Relaxed structures: W2S3Te

In W2S3Te, one Te atom in 4 was replaced by P or Br. All runs used one cell of 24 atoms, in which the atoms and the lattice relaxed.

W2S3Te (Pmn21), relaxed in rev-vdW-DF2 (CP2K):
{"group": "Pmn2_1", "cell": {"a": 3.272, "b": 5.619, "c": 13.154}, "sites": [["S", "2a", 0, 0.0771, 0.131], ["S", "2a", 0, 0.4242, 0.8615], ["S", "2a", 0, 0.4274, 0.6247], ["Te", "2a", 0, 0.0756, 0.3944], ["W", "2a", 0, 0.0977, 0.7439], ["W", "2a", 0, 0.4157, 0.2445]]}

P substituting for Te in W2S3Te (Pmn21), 1 in 4, relaxed in PBE+D3(BJ) (GPAW):
24
Lattice="-3.2217 5.5626 0.003 -3.2217 -5.5626 -0.003 3.2217 0.0072 12.4714" pbc="T T T"
S -1.608 -2.357 1.556
S -3.222 0.464 1.63
S 0 0.465 1.565
S -1.614 3.205 1.559
W -3.222 -3.263 3.129
W -4.866 -0.497 3.113
W -1.577 -0.497 3.113
W -3.222 2.338 3.128
S -1.615 -2.331 4.667
P 0 0.452 4.707
S -1.607 3.231 4.67
Te -3.222 0.438 5.039
S 0 -3.203 7.68
S -1.597 -0.444 7.739
S 1.597 -0.444 7.739
S 0 2.345 7.667
W -1.615 -2.324 9.24
W -3.222 0.515 9.235
W 0 0.522 9.243
W -1.607 3.238 9.243
S 0 -3.223 10.794
S 0 2.343 10.804
Te -1.611 -0.443 11.199
Te 1.611 -0.443 11.199

P substituting for Te in W2S3Te (Pmn21), 1 in 4, relaxed in rev-vdW-DF2 (CP2K):
24
Lattice="-3.2545 5.6144 0.0037 -3.2545 -5.6144 -0.0037 3.2545 0.0085 12.8795" pbc="T T T"
S -1.621 -2.388 1.659
S -3.255 0.455 1.748
S 0 0.452 1.668
S -1.633 3.226 1.663
W -3.255 -3.305 3.224
W -4.919 -0.514 3.215
W -1.59 -0.514 3.215
W -3.255 2.352 3.23
S -1.631 -2.365 4.757
P 0 0.446 4.799
S -1.623 3.249 4.761
Te -3.255 0.432 5.175
S 0 -3.22 7.978
S 0 2.381 7.967
S -1.615 -0.435 8.052
S 1.615 -0.435 8.052
W -1.631 -2.337 9.54
W -3.255 0.537 9.536
W 0 0.544 9.544
W -1.624 3.277 9.544
S 0 -3.242 11.082
S 0 2.376 11.092
Te -1.627 -0.435 11.526
Te 1.627 -0.435 11.526

Br substituting for Te in W2S3Te (Pmn21), 1 in 4, relaxed in PBE+D3(BJ) (GPAW):
24
Lattice="-3.218 5.5396 -0.0016 -3.218 -5.5396 0.0016 3.218 -0.0037 12.6867" pbc="T T T"
S -1.634 -2.345 1.558
S -3.218 0.403 1.632
S 0 0.463 1.585
S -1.584 3.194 1.556
W -3.218 -3.239 3.146
W -4.873 -0.515 3.117
W -1.563 -0.515 3.117
W -3.218 2.305 3.125
S -1.593 -2.333 4.695
S -1.625 3.207 4.693
Br 0 0.48 5.03
Te -3.218 0.427 5.08
S 0 -3.191 7.844
S 0 2.347 7.841
S -1.605 -0.452 7.909
S 1.605 -0.452 7.909
W -1.609 -2.321 9.427
W -3.218 0.516 9.411
W 0 0.519 9.414
W -1.609 3.219 9.425
S 0 -3.212 10.986
S 0 2.33 10.987
Te -1.609 -0.439 11.377
Te 1.609 -0.439 11.377

Br substituting for Te in W2S3Te (Pmn21), 1 in 4, relaxed in rev-vdW-DF2 (CP2K):
24
Lattice="-3.2514 5.5951 -0.0044 -3.2514 -5.5951 0.0044 3.2514 -0.0099 13.0564" pbc="T T T"
S -1.646 -2.389 1.655
S -3.251 0.385 1.745
S 0 0.445 1.706
S -1.605 3.206 1.651
W -3.251 -3.273 3.241
W -4.919 -0.554 3.217
W -1.584 -0.554 3.217
W -3.251 2.312 3.222
S -1.607 -2.375 4.786
S -1.644 3.22 4.782
Br 0 0.467 5.148
Te -3.251 0.409 5.202
S 0 -3.212 8.109
S 0 2.38 8.101
S -1.621 -0.439 8.185
S 1.621 -0.439 8.185
W -1.627 -2.333 9.688
W -3.251 0.539 9.675
W 0 0.542 9.678
W -1.625 3.262 9.683
S 0 -3.229 11.234
S 0 2.368 11.232
Te -1.626 -0.429 11.667
Te 1.626 -0.429 11.667
